Relaxed structures: W4Mo4Si12GeC19

A second Ge atom was put on C sites at different distances from the first, in Ge-doped WMoSi3C5. All runs used one cell of 40 atoms, in which the atoms and the lattice relaxed.

W4Mo4Si12GeC19 (R3m), relaxed in r2SCAN:
{"group": "R3m", "cell": {"a": 6.237, "c": 41.699}, "sites": [["C", "3a", 0, 0, 0.0011], ["C", "3a", 0, 0, 0.1369], ["C", "3a", 0, 0, 0.6024], ["C", "3a", 0, 0, 0.8652], ["C", "9b", 0.0108, 0.5054, 0.6068], ["C", "9b", 0.167, 0.3339, 0.1975], ["C", "9b", 0.167, 0.334, 0.7281], ["C", "9b", 0.1689, 0.3378, 0.3318], ["C", "9b", 0.1812, 0.3624, 0.4714], ["Ge", "3a", 0, 0, 0.4032], ["Mo", "3a", 0, 0, 0.4593], ["Mo", "9b", 0.1681, 0.3361, 0.7802], ["Si", "3a", 0, 0, 0.0471], ["Si", "3a", 0, 0, 0.184], ["Si", "3a", 0, 0, 0.648], ["Si", "9b", 0.0038, 0.5019, 0.652], ["Si", "9b", 0.1683, 0.3367, 0.5184], ["Si", "9b", 0.1847, 0.3694, 0.3772], ["W", "3a", 0, 0, 0.9159], ["W", "9b", 0.0213, 0.5107, 0.9156]]}

W4Mo4Si12GeC19 (R3m), relaxed in PBEsol:
{"group": "R3m", "cell": {"a": 6.195, "c": 41.793}, "sites": [["C", "3a", 0, 0, 0.0012], ["C", "3a", 0, 0, 0.1371], ["C", "3a", 0, 0, 0.6027], ["C", "3a", 0, 0, 0.8652], ["C", "9b", 0.0001, 0.5, 0.8642], ["C", "9b", 0.0097, 0.5049, 0.6067], ["C", "9b", 0.1672, 0.3345, 0.7284], ["C", "9b", 0.1686, 0.3372, 0.3318], ["C", "9b", 0.1833, 0.3667, 0.4716], ["Ge", "3a", 0, 0, 0.4048], ["Mo", "3a", 0, 0, 0.4605], ["Mo", "9b", 0.1683, 0.3366, 0.78], ["Si", "3a", 0, 0, 0.047], ["Si", "3a", 0, 0, 0.1837], ["Si", "3a", 0, 0, 0.648], ["Si", "9b", 0.004, 0.502, 0.6518], ["Si", "9b", 0.168, 0.3359, 0.5184], ["Si", "9b", 0.1854, 0.3709, 0.3768], ["W", "3a", 0, 0, 0.9154], ["W", "9b", 0.0188, 0.5094, 0.9152]]}

W2Mo2Si6GeC9 (Pm), close pair, relaxed in r2SCAN:
{"group": "Pm", "cell": {"a": 5.489, "b": 3.102, "c": 14.276, "beta": 96.82}, "sites": [["C", "1a", 0.0085, 0, 0.9848], ["C", "1a", 0.1723, 0, 0.4226], ["C", "1a", 0.3912, 0, 0.181], ["C", "1a", 0.5929, 0, 0.8238], ["C", "1a", 0.8613, 0, 0.5949], ["C", "1b", 0.1083, 0.5, 0.8054], ["C", "1b", 0.3605, 0.5, 0.5982], ["C", "1b", 0.5007, 0.5, 0.9969], ["C", "1b", 0.6137, 0.5, 0.4183], ["Ge", "1b", 0.8973, 0.5, 0.207], ["Mo", "1a", 0.4524, 0, 0.3426], ["Mo", "1b", 0.9558, 0.5, 0.3748], ["Si", "1a", 0.0825, 0, 0.1165], ["Si", "1a", 0.1844, 0, 0.5589], ["Si", "1a", 0.6561, 0, 0.9547], ["Si", "1b", 0.1619, 0.5, 0.9395], ["Si", "1b", 0.5082, 0.5, 0.1313], ["Si", "1b", 0.6761, 0.5, 0.557], ["W", "1a", 0.8821, 0, 0.7448], ["W", "1b", 0.4338, 0.5, 0.747]]}

W2Mo2Si6GeC9 (started in Pm), close pair, relaxed in PBEsol:
{"group": "Cm", "cell": {"a": 10.887, "b": 6.17, "c": 14.698, "beta": 104.87}, "sites": [["C", "2a", 0.0021, 0, 0.0032], ["C", "2a", 0.0021, 0.5, 0.0033], ["C", "2a", 0.1312, 0.5, 0.4014], ["C", "2a", 0.1314, 0, 0.4014], ["C", "2a", 0.3469, 0.5, 0.5814], ["C", "2a", 0.347, 0, 0.5815], ["C", "2a", 0.3986, 0, 0.1941], ["C", "2a", 0.3987, 0.5, 0.1939], ["C", "4b", 0.1276, 0.2501, 0.5769], ["C", "4b", 0.1345, 0.2497, 0.1775], ["C", "4b", 0.2616, 0.2499, 0.0154], ["C", "4b", 0.3549, 0.2499, 0.8174], ["C", "4b", 0.3825, 0.2499, 0.4049], ["Ge", "2a", 0.0943, 0, 0.7901], ["Ge", "2a", 0.0946, 0.5, 0.7903], ["Mo", "2a", 0.0414, 0, 0.6235], ["Mo", "2a", 0.0415, 0.5, 0.6237], ["Mo", "4b", 0.3076, 0.25, 0.6585], ["Si", "2a", 0.31, 0.5, 0.4439], ["Si", "2a", 0.3101, 0, 0.4441], ["Si", "2a", 0.3612, 0.5, 0.0605], ["Si", "2a", 0.3613, 0, 0.0607], ["Si", "2a", 0.4383, 0.5, 0.8695], ["Si", "2a", 0.4384, 0, 0.8696], ["Si", "4b", 0.0619, 0.25, 0.4404], ["Si", "4b", 0.1012, 0.25, 0.0465], ["Si", "4b", 0.2333, 0.2496, 0.8846], ["W", "2a", 0.0903, 0, 0.254], ["W", "2a", 0.0905, 0.5, 0.2539], ["W", "4b", 0.3199, 0.2505, 0.2559]]}

W2Mo2Si6GeC9 (R3m), middle pair, relaxed in r2SCAN:
{"group": "R3m", "cell": {"a": 6.254, "c": 42.627}, "sites": [["C", "3a", 0, 0, 0.5001], ["C", "3a", 0, 0, 0.634], ["C", "3a", 0, 0, 0.8962], ["C", "9b", 0.001, 0.5005, 0.5023], ["C", "9b", 0.0125, 0.5063, 0.634], ["C", "9b", 0.0145, 0.5073, 0.3601], ["C", "9b", 0.1667, 0.3333, 0.4424], ["C", "9b", 0.1735, 0.347, 0.2263], ["Ge", "3a", 0, 0, 0.0956], ["Ge", "3a", 0, 0, 0.3614], ["Mo", "3a", 0, 0, 0.0401], ["Mo", "9b", 0.195, 0.3899, 0.3907], ["Si", "3a", 0, 0, 0.2986], ["Si", "3a", 0, 0, 0.4552], ["Si", "3a", 0, 0, 0.8522], ["Si", "9b", 0.0037, 0.5018, 0.3149], ["Si", "9b", 0.0312, 0.5156, 0.4579], ["Si", "9b", 0.1689, 0.3378, 0.182], ["W", "3a", 0, 0, 0.5835], ["W", "9b", 0.178, 0.3561, 0.9171]]}

W2Mo2Si6GeC9 (R3m), middle pair, relaxed in PBEsol:
{"group": "R3m", "cell": {"a": 6.203, "c": 42.765}, "sites": [["C", "3a", 0, 0, 0.5001], ["C", "3a", 0, 0, 0.6341], ["C", "3a", 0, 0, 0.8957], ["C", "9b", 0.0008, 0.5004, 0.5022], ["C", "9b", 0.0011, 0.5005, 0.1086], ["C", "9b", 0.0124, 0.5062, 0.6342], ["C", "9b", 0.0196, 0.5098, 0.3602], ["C", "9b", 0.1727, 0.3454, 0.2264], ["Ge", "3a", 0, 0, 0.0943], ["Ge", "3a", 0, 0, 0.3596], ["Mo", "3a", 0, 0, 0.0396], ["Mo", "9b", 0.1923, 0.3847, 0.3908], ["Si", "3a", 0, 0, 0.298], ["Si", "3a", 0, 0, 0.4553], ["Si", "3a", 0, 0, 0.8518], ["Si", "9b", 0.0036, 0.5018, 0.3152], ["Si", "9b", 0.0328, 0.5164, 0.4583], ["Si", "9b", 0.169, 0.3379, 0.1823], ["W", "3a", 0, 0, 0.5843], ["W", "9b", 0.1756, 0.3511, 0.9174]]}

W2Mo2Si6GeC9 (Cm), far pair, relaxed in r2SCAN:
{"group": "Cm", "cell": {"a": 10.983, "b": 6.299, "c": 14.465, "beta": 104.73}, "sites": [["C", "2a", 0.0007, 0, 0.0048], ["C", "2a", 0.1027, 0, 0.819], ["C", "2a", 0.1228, 0.5, 0.8133], ["C", "2a", 0.1297, 0, 0.4034], ["C", "2a", 0.1486, 0.5, 0.4131], ["C", "2a", 0.3631, 0.5, 0.5947], ["C", "2a", 0.3929, 0.5, 0.1823], ["C", "2a", 0.4985, 0, 0.9937], ["C", "4b", 0.1125, 0.2511, 0.5907], ["C", "4b", 0.1432, 0.2503, 0.1834], ["C", "4b", 0.246, 0.252, 0.9975], ["C", "4b", 0.361, 0.2709, 0.8247], ["C", "4b", 0.3777, 0.2705, 0.408], ["Ge", "2a", 0.3661, 0, 0.6128], ["Ge", "2a", 0.4025, 0, 0.2062], ["Mo", "2a", 0.4436, 0.5, 0.3363], ["Mo", "2a", 0.4575, 0, 0.3749], ["Mo", "4b", 0.193, 0.2514, 0.3387], ["Si", "2a", 0.0463, 0, 0.1418], ["Si", "2a", 0.0604, 0.5, 0.132], ["Si", "2a", 0.1482, 0, 0.9553], ["Si", "2a", 0.1518, 0.5, 0.9484], ["Si", "2a", 0.1588, 0, 0.5375], ["Si", "2a", 0.1848, 0.5, 0.5526], ["Si", "4b", 0.2839, 0.2747, 0.1332], ["Si", "4b", 0.4007, 0.2564, 0.959], ["Si", "4b", 0.4376, 0.2785, 0.5432], ["W", "2a", 0.4182, 0.5, 0.7472], ["W", "2a", 0.4334, 0, 0.783], ["W", "4b", 0.1792, 0.228, 0.7455]]}

W2Mo2Si6GeC9 (Cm), far pair, relaxed in PBEsol:
{"group": "Cm", "cell": {"a": 10.85, "b": 6.24, "c": 14.546, "beta": 104.38}, "sites": [["C", "2a", 0.0006, 0, 0.006], ["C", "2a", 0.1061, 0.5, 0.8172], ["C", "2a", 0.138, 0.5, 0.4043], ["C", "2a", 0.351, 0.5, 0.5858], ["C", "2a", 0.3694, 0, 0.5982], ["C", "2a", 0.3726, 0.5, 0.185], ["C", "2a", 0.3927, 0, 0.1813], ["C", "2a", 0.4976, 0, 0.9948], ["C", "4b", 0.126, 0.271, 0.591], ["C", "4b", 0.1378, 0.2721, 0.1738], ["C", "4b", 0.2526, 0.2509, 0.0021], ["C", "4b", 0.3564, 0.2497, 0.8169], ["C", "4b", 0.3881, 0.252, 0.4095], ["Ge", "2a", 0.0942, 0, 0.7884], ["Ge", "2a", 0.1388, 0, 0.3819], ["Mo", "2a", 0.0433, 0, 0.6223], ["Mo", "2a", 0.059, 0.5, 0.6642], ["Mo", "4b", 0.3101, 0.254, 0.6638], ["Si", "2a", 0.3163, 0.5, 0.4487], ["Si", "2a", 0.3467, 0.5, 0.0509], ["Si", "2a", 0.348, 0, 0.4674], ["Si", "2a", 0.3509, 0, 0.046], ["Si", "2a", 0.4386, 0.5, 0.8699], ["Si", "2a", 0.4533, 0, 0.8589], ["Si", "4b", 0.0637, 0.2782, 0.4577], ["Si", "4b", 0.098, 0.2568, 0.0408], ["Si", "4b", 0.216, 0.2755, 0.8683], ["W", "2a", 0.0647, 0, 0.2155], ["W", "2a", 0.0802, 0.5, 0.2537], ["W", "4b", 0.3203, 0.2338, 0.2558]]}
